Tetragonal PtAgCu6 from first principles

PtAgCu6 was derived from PtNiCu6 (P4/mmm) by replacing Ni by Ag.

Structure relaxed by r2SCAN in our DFT code. Relaxed separately: the hybrid HSE06 (our DFT code) and PBEsol (our DFT code).

Computing times, on virtual CPUs of a shared Intel Xeon server
Method | k-points | One run
r2SCAN (our DFT code) | 11×11×5 | 2 min on 1 CPU
PBEsol (our DFT code) | 11×11×5 | 73 s on 1 CPU
r2SCAN-L (VASP) | 11×11×5 | not given
r2SCAN+rVV10 (our DFT code) | 11×11×5 | 2.6 min on 1 CPU
HSE06 (our DFT code) | 9×9×4 | 68 s on 6 CPUs
One run is the wall time to compute the 8-atom cell from scratch, at fixed geometry with those k-points, plus any analysis of its bands, orbitals and charges, which differs between methods.

The resistivity is only the part that phonons cause in a perfect, ordered crystal, by the Boltzmann equation with harmonic phonons and no thermal expansion. In tests, half of 74 compounds measured 1.1 to 2 times r2SCAN's value, or 1.2 to 2.1 times PBEsol's, in part from their defects. A quarter measured more, carbides often several times as much, and a few about a third less than was computed. Spin-orbit coupling is left out, and can matter with Pt: in tests with Ta, W, Re, Ir and Pt, leaving it out put the resistivity 4 to 36% low. The mean over directions is the inverse of the mean conductivity, and is near a polycrystal's value. HSE06 tends to make a metal's bands too wide and its moments too large, so a GGA is often nearer to measurement.

The crystal is tetragonal (P4/mmm). Its primitive cell in POSCAR format:
PtAgCu6
1.0
3.7156 0 0
0 3.7156 0
0 0 7.3647
Ag Cu Pt
1 6 1
Direct
0 0 0
0.5 0.5 0
0.5 0.5 0.5
0 0.5 0.2542
0 0.5 0.7458
0.5 0 0.2542
0.5 0 0.7458
0 0 0.5

Formation energy (eV/atom): r2SCAN gives −0.040, HSE06 gives −0.076, PBEsol gives −0.035
Volume per atom (Å³): r2SCAN gives 12.71, HSE06 gives 13.12, PBEsol gives 12.51
Resistivity from phonons at 300 K (mean over directions), in μΩ cm: r2SCAN gives 3.04, PBEsol gives 3.00
Bulk modulus (GPa): PBEsol gives 173

It has no band gap in r2SCAN. It has none in HSE06 either. The force field EAM disagrees on the bulk modulus, giving 96 GPa.

At 0 K, r2SCAN finds no imaginary vibration in a supercell of 256 atoms.